Relaxed structures: ZnGeO3

In ZnGeO3, one Zn atom in 8 was replaced by Ni, Se or Bi. All runs used one cell of 40 atoms, in which the atoms and the lattice relaxed.

ZnGeO3 (R-3), relaxed in r2SCAN+rVV10 (our DFT code):
{"group": "R-3", "cell": {"a": 4.959, "c": 13.786}, "sites": [["Ge", "6c", 0, 0, 0.344], ["O", "18f", 0.0153, 0.3766, 0.9234], ["Zn", "6c", 0, 0, 0.1329]]}

ZnGeO3 (R-3), relaxed in HISS (our DFT code):
{"group": "R-3", "cell": {"a": 4.93, "c": 13.82}, "sites": [["Ge", "6c", 0, 0, 0.3434], ["O", "18f", 0.0144, 0.3764, 0.9246], ["Zn", "6c", 0, 0, 0.1321]]}

ZnGeO3 (R-3), relaxed in rev-vdW-DF2 (CP2K):
{"group": "R-3", "cell": {"a": 5.058, "c": 13.97}, "sites": [["Ge", "6c", 0, 0, 0.3452], ["O", "18f", 0.0166, 0.3775, 0.9229], ["Zn", "6c", 0, 0, 0.131]]}

Ni substituting for Zn in ZnGeO3 (R-3), 1 in 8, spin-polarized, relaxed in r2SCAN (our DFT code):
{"group": "R3", "cell": {"a": 9.923, "c": 13.826}, "sites": [["Ge", "3a", 0, 0, 0.3436], ["Ge", "3a", 0, 0, 0.6549], ["Ge", "9b", 0.001, 0.5005, 0.656], ["Ge", "9b", 0.1671, 0.3345, 0.6774], ["Ni", "3a", 0, 0, 0.8569], ["O", "9b", 0.0073, 0.3194, 0.0764], ["O", "9b", 0.0078, 0.8185, 0.0775], ["O", "9b", 0.0139, 0.8557, 0.7439], ["O", "9b", 0.0213, 0.6749, 0.5911], ["O", "9b", 0.0217, 0.1747, 0.5905], ["O", "9b", 0.1558, 0.4814, 0.5912], ["O", "9b", 0.1597, 0.0147, 0.2569], ["O", "9b", 0.1742, 0.1525, 0.4097], ["Zn", "3a", 0, 0, 0.1316], ["Zn", "9b", 0.0005, 0.5003, 0.1334], ["Zn", "9b", 0.0008, 0.5004, 0.8671]]}

Ni substituting for Zn in ZnGeO3 (R-3), 1 in 8, spin-polarized, relaxed in PBEsol (our DFT code):
{"group": "R3", "cell": {"a": 9.952, "c": 13.796}, "sites": [["Ge", "3a", 0, 0, 0.3439], ["Ge", "3a", 0, 0, 0.6548], ["Ge", "9b", 0.0011, 0.5007, 0.6557], ["Ge", "9b", 0.1671, 0.3347, 0.6777], ["Ni", "3a", 0, 0, 0.8566], ["O", "9b", 0.0079, 0.3198, 0.077], ["O", "9b", 0.0083, 0.8188, 0.0783], ["O", "9b", 0.0136, 0.8561, 0.7448], ["O", "9b", 0.0213, 0.6756, 0.5905], ["O", "9b", 0.0219, 0.1752, 0.5899], ["O", "9b", 0.157, 0.4821, 0.5904], ["O", "9b", 0.1594, 0.0146, 0.2561], ["O", "9b", 0.1747, 0.153, 0.4103], ["Zn", "3a", 0, 0, 0.1308], ["Zn", "9b", 0.0002, 0.5002, 0.133], ["Zn", "9b", 0.0008, 0.5003, 0.8676]]}

Ni substituting for Zn in ZnGeO3 (R-3), 1 in 8, spin-polarized, relaxed in r2SCAN+rVV10 (our DFT code):
{"group": "R3", "cell": {"a": 9.907, "c": 13.763}, "sites": [["Ge", "3a", 0, 0, 0.3439], ["Ge", "3a", 0, 0, 0.6546], ["Ge", "9b", 0.001, 0.5005, 0.6557], ["Ge", "9b", 0.1671, 0.3345, 0.6777], ["Ni", "3a", 0, 0, 0.8568], ["O", "9b", 0.0074, 0.3195, 0.0767], ["O", "9b", 0.0079, 0.8186, 0.0779], ["O", "9b", 0.0139, 0.8557, 0.7442], ["O", "9b", 0.0214, 0.675, 0.5907], ["O", "9b", 0.0217, 0.1748, 0.5901], ["O", "9b", 0.156, 0.4815, 0.5909], ["O", "9b", 0.1597, 0.0147, 0.2565], ["O", "9b", 0.1743, 0.1526, 0.41], ["Zn", "3a", 0, 0, 0.1319], ["Zn", "9b", 0.0004, 0.5003, 0.1336], ["Zn", "9b", 0.0008, 0.5004, 0.8668]]}

Ni substituting for Zn in ZnGeO3 (R-3), 1 in 8, spin-polarized, relaxed in HSE06 (our DFT code):
{"group": "R3", "cell": {"a": 9.915, "c": 13.874}, "sites": [["Ge", "3a", 0, 0, 0.3432], ["Ge", "3a", 0, 0, 0.6554], ["Ge", "9b", 0.001, 0.5005, 0.6564], ["Ge", "9b", 0.1671, 0.3344, 0.677], ["Ni", "3a", 0, 0, 0.8572], ["O", "9b", 0.0072, 0.319, 0.0759], ["O", "9b", 0.0076, 0.8181, 0.0769], ["O", "9b", 0.0144, 0.856, 0.7434], ["O", "9b", 0.0215, 0.6747, 0.5917], ["O", "9b", 0.0219, 0.1745, 0.5911], ["O", "9b", 0.1554, 0.4811, 0.5918], ["O", "9b", 0.1599, 0.0151, 0.2575], ["O", "9b", 0.1741, 0.1521, 0.4091], ["Zn", "3a", 0, 0, 0.1311], ["Zn", "9b", 0.0007, 0.5004, 0.1329], ["Zn", "9b", 0.0009, 0.5005, 0.8674]]}

Ni substituting for Zn in ZnGeO3 (R-3), 1 in 8, spin-polarized, relaxed in HISS (our DFT code):
{"group": "R3", "cell": {"a": 9.852, "c": 13.794}, "sites": [["Ge", "3a", 0, 0, 0.3433], ["Ge", "3a", 0, 0, 0.6551], ["Ge", "9b", 0.001, 0.5004, 0.6563], ["Ge", "9b", 0.1671, 0.3344, 0.6771], ["Ni", "3a", 0, 0, 0.8575], ["O", "9b", 0.007, 0.3191, 0.0756], ["O", "9b", 0.0074, 0.8182, 0.0766], ["O", "9b", 0.0143, 0.8557, 0.743], ["O", "9b", 0.0214, 0.6745, 0.5919], ["O", "9b", 0.0217, 0.1743, 0.5914], ["O", "9b", 0.1552, 0.4811, 0.5921], ["O", "9b", 0.16, 0.015, 0.2578], ["O", "9b", 0.1739, 0.1522, 0.4088], ["Zn", "3a", 0, 0, 0.1311], ["Zn", "9b", 0.0008, 0.5005, 0.1328], ["Zn", "9b", 0.0009, 0.5005, 0.8675]]}

Se substituting for Zn in ZnGeO3 (R-3), 1 in 8, relaxed in r2SCAN (our DFT code):
{"group": "R3", "cell": {"a": 10.003, "c": 14.007}, "sites": [["Ge", "3a", 0, 0, 0.3417], ["Ge", "3a", 0, 0, 0.6598], ["Ge", "9b", 0.005, 0.504, 0.3427], ["Ge", "9b", 0.1694, 0.8299, 0.9927], ["O", "9b", 0.0067, 0.317, 0.0752], ["O", "9b", 0.0073, 0.8154, 0.0755], ["O", "9b", 0.0091, 0.8473, 0.7359], ["O", "9b", 0.0213, 0.1729, 0.5895], ["O", "9b", 0.0246, 0.6709, 0.5888], ["O", "9b", 0.1372, 0.4635, 0.5858], ["O", "9b", 0.158, 0.0125, 0.2581], ["O", "9b", 0.172, 0.152, 0.4091], ["Se", "3a", 0, 0, 0.9112], ["Zn", "3a", 0, 0, 0.1231], ["Zn", "9b", 0.1654, 0.8308, 0.2045], ["Zn", "9b", 0.1662, 0.3355, 0.4638]]}

Se substituting for Zn in ZnGeO3 (R-3), 1 in 8, relaxed in PBEsol (our DFT code):
{"group": "R3", "cell": {"a": 10.034, "c": 13.968}, "sites": [["Ge", "3a", 0, 0, 0.3414], ["Ge", "3a", 0, 0, 0.66], ["Ge", "9b", 0.0051, 0.5041, 0.343], ["Ge", "9b", 0.1693, 0.8299, 0.9925], ["O", "9b", 0.0072, 0.3172, 0.076], ["O", "9b", 0.0078, 0.8153, 0.0764], ["O", "9b", 0.0091, 0.8478, 0.7372], ["O", "9b", 0.0212, 0.1731, 0.5892], ["O", "9b", 0.0246, 0.6715, 0.5882], ["O", "9b", 0.1379, 0.4636, 0.5851], ["O", "9b", 0.1579, 0.0124, 0.2573], ["O", "9b", 0.1722, 0.1521, 0.4098], ["Se", "3a", 0, 0, 0.911], ["Zn", "3a", 0, 0, 0.1197], ["Zn", "9b", 0.1654, 0.831, 0.2051], ["Zn", "9b", 0.1659, 0.3347, 0.463]]}

Se substituting for Zn in ZnGeO3 (R-3), 1 in 8, relaxed in r2SCAN+rVV10 (our DFT code):
{"group": "R3", "cell": {"a": 9.987, "c": 13.924}, "sites": [["Ge", "3a", 0, 0, 0.3421], ["Ge", "3a", 0, 0, 0.6597], ["Ge", "9b", 0.0049, 0.5039, 0.3431], ["Ge", "9b", 0.1693, 0.8299, 0.9922], ["O", "9b", 0.0071, 0.3171, 0.0755], ["O", "9b", 0.0074, 0.8156, 0.0759], ["O", "9b", 0.009, 0.8473, 0.7364], ["O", "9b", 0.0214, 0.1729, 0.5892], ["O", "9b", 0.0248, 0.6711, 0.5884], ["O", "9b", 0.137, 0.4634, 0.5852], ["O", "9b", 0.1577, 0.0123, 0.2575], ["O", "9b", 0.1721, 0.152, 0.4094], ["Se", "3a", 0, 0, 0.9108], ["Zn", "3a", 0, 0, 0.1245], ["Zn", "9b", 0.1655, 0.8307, 0.2039], ["Zn", "9b", 0.1661, 0.3352, 0.4641]]}

Se substituting for Zn in ZnGeO3 (R-3), 1 in 8, relaxed in HSE06 (our DFT code):
{"group": "R3", "cell": {"a": 9.992, "c": 14.078}, "sites": [["Ge", "3a", 0, 0, 0.3415], ["Ge", "3a", 0, 0, 0.6599], ["Ge", "9b", 0.0049, 0.504, 0.3421], ["Ge", "9b", 0.1695, 0.83, 0.9931], ["O", "9b", 0.0062, 0.3165, 0.0744], ["O", "9b", 0.0071, 0.8153, 0.0745], ["O", "9b", 0.0096, 0.8477, 0.7351], ["O", "9b", 0.0217, 0.1729, 0.5901], ["O", "9b", 0.0246, 0.6707, 0.5895], ["O", "9b", 0.1384, 0.4648, 0.5867], ["O", "9b", 0.1583, 0.0129, 0.2589], ["O", "9b", 0.1719, 0.1518, 0.4085], ["Se", "3a", 0, 0, 0.9121], ["Zn", "3a", 0, 0, 0.1217], ["Zn", "9b", 0.1655, 0.8309, 0.2053], ["Zn", "9b", 0.1664, 0.3361, 0.4634]]}

Se substituting for Zn in ZnGeO3 (R-3), 1 in 8, relaxed in HISS (our DFT code):
{"group": "R3", "cell": {"a": 9.926, "c": 13.988}, "sites": [["Ge", "3a", 0, 0, 0.3421], ["Ge", "3a", 0, 0, 0.66], ["Ge", "9b", 0.0047, 0.5037, 0.3423], ["Ge", "9b", 0.1695, 0.8302, 0.9928], ["O", "9b", 0.0063, 0.3167, 0.074], ["O", "9b", 0.0069, 0.8161, 0.0737], ["O", "9b", 0.0094, 0.8473, 0.7349], ["O", "9b", 0.0215, 0.1727, 0.5905], ["O", "9b", 0.0243, 0.6704, 0.5897], ["O", "9b", 0.1383, 0.4649, 0.5869], ["O", "9b", 0.1581, 0.0124, 0.2592], ["O", "9b", 0.172, 0.152, 0.4082], ["Se", "3a", 0, 0, 0.9112], ["Zn", "3a", 0, 0, 0.1242], ["Zn", "9b", 0.1657, 0.8307, 0.2052], ["Zn", "9b", 0.1664, 0.3362, 0.4634]]}

Bi substituting for Zn in ZnGeO3 (R-3), 1 in 8, relaxed in r2SCAN (our DFT code):
{"group": "R3", "cell": {"a": 10.079, "c": 14.247}, "sites": [["Bi", "3a", 0, 0, 0.8644], ["Ge", "3a", 0, 0, 0.3417], ["Ge", "3a", 0, 0, 0.6463], ["Ge", "9b", 0.0013, 0.5016, 0.3434], ["Ge", "9b", 0.1671, 0.3373, 0.9951], ["O", "9b", 0.0036, 0.3176, 0.0778], ["O", "9b", 0.0055, 0.8464, 0.7348], ["O", "9b", 0.0069, 0.8214, 0.0737], ["O", "9b", 0.0225, 0.1741, 0.5879], ["O", "9b", 0.0247, 0.6707, 0.5913], ["O", "9b", 0.1341, 0.4612, 0.5936], ["O", "9b", 0.1575, 0.012, 0.2607], ["O", "9b", 0.1732, 0.1475, 0.4102], ["Zn", "3a", 0, 0, 0.1332], ["Zn", "9b", 0.003, 0.5042, 0.8737], ["Zn", "9b", 0.0147, 0.5051, 0.1293]]}

Bi substituting for Zn in ZnGeO3 (R-3), 1 in 8, relaxed in PBEsol (our DFT code):
{"group": "R3", "cell": {"a": 10.109, "c": 14.199}, "sites": [["Bi", "3a", 0, 0, 0.8645], ["Ge", "3a", 0, 0, 0.3422], ["Ge", "3a", 0, 0, 0.646], ["Ge", "9b", 0.0012, 0.5014, 0.3436], ["Ge", "9b", 0.1673, 0.3373, 0.9948], ["O", "9b", 0.0044, 0.3178, 0.0786], ["O", "9b", 0.0048, 0.8465, 0.7355], ["O", "9b", 0.0072, 0.8217, 0.0744], ["O", "9b", 0.0223, 0.1746, 0.5874], ["O", "9b", 0.0249, 0.6715, 0.5906], ["O", "9b", 0.1336, 0.4603, 0.5925], ["O", "9b", 0.1569, 0.0117, 0.2599], ["O", "9b", 0.1736, 0.148, 0.4112], ["Zn", "3a", 0, 0, 0.1332], ["Zn", "9b", 0.0031, 0.5043, 0.8738], ["Zn", "9b", 0.0142, 0.5047, 0.129]]}

Bi substituting for Zn in ZnGeO3 (R-3), 1 in 8, relaxed in r2SCAN+rVV10 (our DFT code):
{"group": "R3", "cell": {"a": 10.066, "c": 14.142}, "sites": [["Bi", "3a", 0, 0, 0.8653], ["Ge", "3a", 0, 0, 0.3425], ["Ge", "3a", 0, 0, 0.6462], ["Ge", "9b", 0.0014, 0.5014, 0.3439], ["Ge", "9b", 0.1673, 0.3376, 0.9944], ["O", "9b", 0.0041, 0.3177, 0.0784], ["O", "9b", 0.0052, 0.8464, 0.7354], ["O", "9b", 0.007, 0.8217, 0.0738], ["O", "9b", 0.0222, 0.174, 0.5877], ["O", "9b", 0.025, 0.6711, 0.5905], ["O", "9b", 0.1329, 0.4598, 0.5927], ["O", "9b", 0.157, 0.0117, 0.2602], ["O", "9b", 0.1736, 0.148, 0.4108], ["Zn", "3a", 0, 0, 0.1342], ["Zn", "9b", 0.003, 0.5041, 0.8725], ["Zn", "9b", 0.0139, 0.5049, 0.1301]]}

Bi substituting for Zn in ZnGeO3 (R-3), 1 in 8, relaxed in HSE06 (our DFT code):
{"group": "R3", "cell": {"a": 10.058, "c": 14.392}, "sites": [["Bi", "3a", 0, 0, 0.8621], ["Ge", "3a", 0, 0, 0.3406], ["Ge", "3a", 0, 0, 0.6464], ["Ge", "9b", 0.0009, 0.5021, 0.3426], ["Ge", "9b", 0.1664, 0.3365, 0.9962], ["O", "9b", 0.002, 0.3168, 0.0764], ["O", "9b", 0.0056, 0.8464, 0.7332], ["O", "9b", 0.0068, 0.8201, 0.0738], ["O", "9b", 0.0234, 0.1745, 0.5882], ["O", "9b", 0.0249, 0.6699, 0.5928], ["O", "9b", 0.1375, 0.465, 0.5957], ["O", "9b", 0.1585, 0.0127, 0.2617], ["O", "9b", 0.1728, 0.1465, 0.4092], ["Zn", "3a", 0, 0, 0.1312], ["Zn", "9b", 0.0033, 0.505, 0.8756], ["Zn", "9b", 0.0159, 0.5054, 0.1277]]}

Bi substituting for Zn in ZnGeO3 (R-3), 1 in 8, relaxed in rev-vdW-DF2 (CP2K):
{"group": "R3", "cell": {"a": 10.267, "c": 14.375}, "sites": [["Bi", "3a", 0, 0, 0.8611], ["Ge", "3a", 0, 0, 0.3426], ["Ge", "3a", 0, 0, 0.6408], ["Ge", "9b", 0.0005, 0.5016, 0.3456], ["Ge", "9b", 0.1666, 0.3371, 0.9942], ["O", "9b", 0.0028, 0.8446, 0.734], ["O", "9b", 0.004, 0.3182, 0.0791], ["O", "9b", 0.0081, 0.8212, 0.0764], ["O", "9b", 0.0228, 0.1761, 0.5857], ["O", "9b", 0.026, 0.6712, 0.5905], ["O", "9b", 0.1363, 0.4622, 0.5942], ["O", "9b", 0.1568, 0.0117, 0.2596], ["O", "9b", 0.1738, 0.1471, 0.4113], ["Zn", "3a", 0, 0, 0.1323], ["Zn", "9b", 0.0043, 0.5061, 0.8746], ["Zn", "9b", 0.0163, 0.5056, 0.1291]]}
